Relaxed structures: CsLi2BiBr6

In CsLi2BiBr6, one Li atom in 6 was replaced by Na, Ni or Pd. All runs used one cell of 30 atoms, in which the atoms and the lattice relaxed.

CsLi2BiBr6 (R-3), relaxed in PBEsol:
{"group": "R-3", "cell": {"a": 6.917, "c": 25.905}, "sites": [["Bi", "3b", 0, 0, 0.5], ["Br", "18f", 0.0024, 0.6552, 0.44], ["Cs", "3a", 0, 0, 0], ["Li", "6c", 0, 0, 0.1678]]}

Na substituting for Li in CsLi2BiBr6 (R-3), 1 in 6, relaxed in PBEsol:
30
Lattice="-3.4914 -2.015 -8.6251 6.9816 4.0316 -8.6251 -0.0019 -12.0899 0.0008" pbc="T T T"
Br 4.55 -8.127 -14.535
Br 4.582 -0.023 -14.507
Li 3.488 -2.015 -13.007
Li 3.471 -10.071 -12.902
Bi 3.459 -6.025 -12.922
Li 0.001 -4.034 -12.901
Bi 0.031 0.015 -12.921
Br -1.197 -10.009 -11.373
Br 2.286 -8.119 -11.37
Br -1.102 -6.031 -11.388
Br 2.263 -3.947 -11.396
Br 5.794 -2.11 -11.415
Br 2.433 0.01 -11.401
Br 5.835 -5.925 -11.315
Br -1.076 -2.091 -11.319
Br 5.696 1.965 -11.335
Cs 6.949 3.987 -8.653
Cs -0.033 -8.009 -8.632
Cs 3.556 -2.019 -8.647
Br 1.154 -9.955 -5.905
Br -2.313 -7.996 -5.865
Br 1.27 -2.057 -5.924
Br 4.7 -0.049 -5.866
Br 4.697 -7.979 -5.838
Br 1.224 -6.124 -5.848
Br 4.561 -4.032 -5.838
Na -0.005 -12.089 -4.354
Li 0.015 -8.057 -4.272
Li 3.494 -6.045 -4.33
Bi -0.003 -4.062 -4.326

Na substituting for Li in CsLi2BiBr6 (R-3), 1 in 6, relaxed in r2SCAN:
30
Lattice="-3.5356 -2.041 -8.7585 7.0706 4.0826 -8.7584 -0.0014 -12.2449 0.0002" pbc="T T T"
Br 4.62 -8.213 -14.741
Li 3.532 -2.041 -13.244
Li 3.516 -10.193 -13.071
Bi 3.504 -6.104 -13.126
Li -0.003 -4.09 -13.072
Bi 0.03 0.015 -13.125
Br -1.202 -10.158 -11.559
Br 2.327 -8.206 -11.556
Br -1.136 -6.108 -11.574
Br 2.299 -4.018 -11.586
Br 5.88 -2.121 -11.604
Br 2.443 0.013 -11.592
Br 5.9 -6.019 -11.514
Br -1.098 -2.101 -11.519
Br 5.789 1.99 -11.534
Cs -0.032 -8.117 -8.762
Cs 3.595 -2.044 -8.781
Cs 7.042 4.042 -8.78
Br 1.178 -10.1 -5.977
Br -2.406 -4.113 -5.966
Br 1.264 -2.085 -5.997
Br -2.358 -8.115 -5.948
Br 4.748 -8.096 -5.916
Br 1.232 -6.185 -5.926
Br 4.638 -4.086 -5.917
Br 4.753 -0.029 -5.95
Na -0.004 -12.245 -4.428
Li 3.539 -6.123 -4.422
Bi -0.001 -4.113 -4.394
Li 0.02 -8.164 -4.308

Ni substituting for Li in CsLi2BiBr6 (R-3), 1 in 6, spin-polarized, relaxed in PBEsol:
30
Lattice="-3.4596 -1.9952 -8.6138 6.9046 3.9822 -8.6062 -0.0012 -11.9527 -0.0037" pbc="T T T"
Br 4.518 -0.019 -14.463
Li 3.475 -9.94 -12.899
Bi 3.403 -5.959 -12.929
Li -0.029 -3.98 -12.879
Li 3.449 -1.994 -12.926
Bi 0.037 0.021 -12.941
Br -1.221 -9.908 -11.374
Br 2.262 -8.055 -11.369
Br 2.195 -3.887 -11.353
Br 2.431 0.047 -11.36
Br -1.075 -5.978 -11.349
Br 5.7 -2.133 -11.332
Cs 0.004 -8.044 -8.6
Cs -3.394 -1.957 -8.612
Cs 3.37 -1.963 -8.587
Br -2.277 -7.88 -5.862
Br 4.679 -7.84 -5.882
Br 1.208 -6.102 -5.863
Br 4.452 -3.976 -5.863
Br 4.676 -0.068 -5.865
Br -2.156 -11.977 -5.807
Br 1.045 -10.106 -5.797
Br 1.083 -1.841 -5.776
Li -0.01 -7.997 -4.276
Li 3.448 -5.977 -4.332
Bi -0.004 -4.034 -4.293
Ni 0.001 -0.004 -4.304
Br -1.042 -10.079 -2.864
Br -1.11 -1.832 -2.841
Br 2.183 -0.043 -2.845

Pd substituting for Li in CsLi2BiBr6 (R-3), 1 in 6, spin-polarized, relaxed in PBEsol:
30
Lattice="-3.5135 -1.9037 -8.6296 6.9163 4.1511 -8.6649 -0.0809 -11.9694 0.1598" pbc="T T T"
Br 4.454 0.197 -14.426
Br 1.12 -9.69 -14.338
Li 3.377 -1.8 -12.954
Bi 3.378 -5.816 -12.877
Li -0.035 -3.838 -12.917
Li 3.386 2.117 -12.75
Br 5.693 -1.925 -11.417
Br 2.183 0.143 -11.386
Br 2.14 -7.815 -11.276
Br -1.164 -5.729 -11.333
Br 2.189 -3.735 -11.337
Br 5.36 1.9 -10.937
Cs -0.164 -7.681 -8.586
Cs -3.496 -1.953 -8.644
Cs 3.446 -1.719 -8.642
Br 1.107 -9.669 -6.037
Br 4.685 -0.004 -5.867
Br -2.367 -7.903 -5.802
Br 1.12 -5.842 -5.782
Br 4.522 -3.921 -5.846
Br 1.147 -1.84 -5.814
Br -2.212 -12.145 -5.538
Li -0.017 -7.887 -4.358
Bi 3.316 -9.85 -4.291
Li 3.362 -5.855 -4.283
Pd 0.072 -0.067 -4.31
Bi -0.127 -3.848 -4.136
Br 2.198 -0.005 -2.858
Br -1.045 -10.06 -2.775
Br 2.148 -7.792 -2.716

Pd substituting for Li in CsLi2BiBr6 (R-3), 1 in 6, spin-polarized, relaxed in r2SCAN:
30
Lattice="-3.5635 -1.9524 -8.7521 7.0072 4.2225 -8.7772 -0.0944 -12.1854 0.1471" pbc="T T T"
Br 4.53 0.176 -14.629
Br 1.116 -9.9 -14.535
Li 3.407 -1.854 -13.172
Bi 3.411 -5.93 -13.054
Li -0.077 -3.912 -13.055
Li 3.438 2.144 -12.908
Br 5.764 -1.964 -11.58
Br 2.222 0.137 -11.555
Br -1.213 -5.871 -11.51
Br 2.206 -3.837 -11.511
Br 2.191 -7.961 -11.447
Br 5.499 1.941 -11.18
Cs -3.548 -1.995 -8.768
Cs -0.181 -7.862 -8.718
Cs 3.451 -1.792 -8.742
Br 1.143 -9.86 -6.098
Br -2.415 -8.076 -5.877
Br 1.141 -5.973 -5.88
Br 4.594 -3.991 -5.904
Br 1.12 -1.893 -5.856
Br 4.726 0.015 -5.939
Br -2.3 -12.316 -5.67
Bi 3.369 -10.025 -4.351
Li -0.027 -8.05 -4.397
Li 3.407 -5.97 -4.379
Pd 0.042 -0.007 -4.364
Bi -0.126 -3.98 -4.224
Br 2.242 0.037 -2.891
Br -1.113 -10.18 -2.79
Br 2.186 -7.955 -2.775
